Computed properties of Ti6ZnSn (Pm-3)

Ti6ZnSn was built from Ti6ZnGa (Pm-3) by replacing Ga by Sn.

Method
We optimised the atoms and lattice with plane-wave r2SCAN in our DFT code, keeping the symmetry. For comparison we relaxed it with the hybrid HSE06 (our DFT code) and PBEsol (our DFT code).

Computing times, on virtual CPUs of a shared AMD EPYC server
Method | k-points | One run
r2SCAN (our DFT code) | 8×8×8 | 38 s on 1 CPU
PBEsol (our DFT code) | 8×8×8 | 26 s on 1 CPU
SCAN (VASP) | 8×8×8 | not given
HSEsol (our DFT code) | 7×7×7 | 34 s on 6 CPUs
HSE06 (our DFT code) | 7×7×7 | 31 s on 6 CPUs
One run is the wall time to compute the 8-atom cell from scratch, at fixed geometry with those k-points, plus any analysis of its bands, orbitals and charges, which differs between methods.

The resistivity is only the part that phonons cause in a perfect, ordered crystal, by the Boltzmann equation with harmonic phonons and no thermal expansion. In tests, half of 74 compounds measured 1.1 to 2 times r2SCAN's value, or 1.2 to 2.1 times PBEsol's, in part from their defects. A quarter measured more, carbides often several times as much, and a few about a third less than was computed. With a mean free path under about 3 nm a real metal's resistivity begins to saturate. That is left out, and may be why PBEsol puts titanium's and vanadium's about 25% high. Vanadium's is 60% high in r2SCAN, which makes its coupling too strong. HSE06 tends to make a metal's bands too wide and its moments too large, so a GGA is often nearer to measurement. The density of states is a broadened average over interpolated bands, and can be 20% or more from the value at the Fermi level itself.

Structure
Cubic, Pm-3 (No. 200), with a = 5.138 Å
Ti 6f (0, 1/2, 0.244)
Zn 1a (0, 0, 0)
Sn 1b (1/2, 1/2, 1/2)

Properties
Formation energy (eV/atom): r2SCAN gives −0.211, HSE06 gives −0.156, PBEsol gives −0.235
Volume per atom (Å³): r2SCAN gives 16.95, HSE06 gives 16.94, PBEsol gives 16.46
Resistivity from phonons at 300 K (mean over directions), in μΩ cm: r2SCAN gives 86.2, PBEsol gives 74.3
Bulk modulus (GPa): HSE06 gives 122, PBEsol gives 122
Density of states at E_F (states/eV per atom): r2SCAN gives 1.13, HSE06 gives 0.76, PBEsol gives 1.19

It has no band gap in r2SCAN, and the states at the Fermi level are mainly Ti d. It has none in HSEsol or HSE06 either.

Stability
At 0 K, r2SCAN finds no imaginary vibration in a supercell of 64 atoms.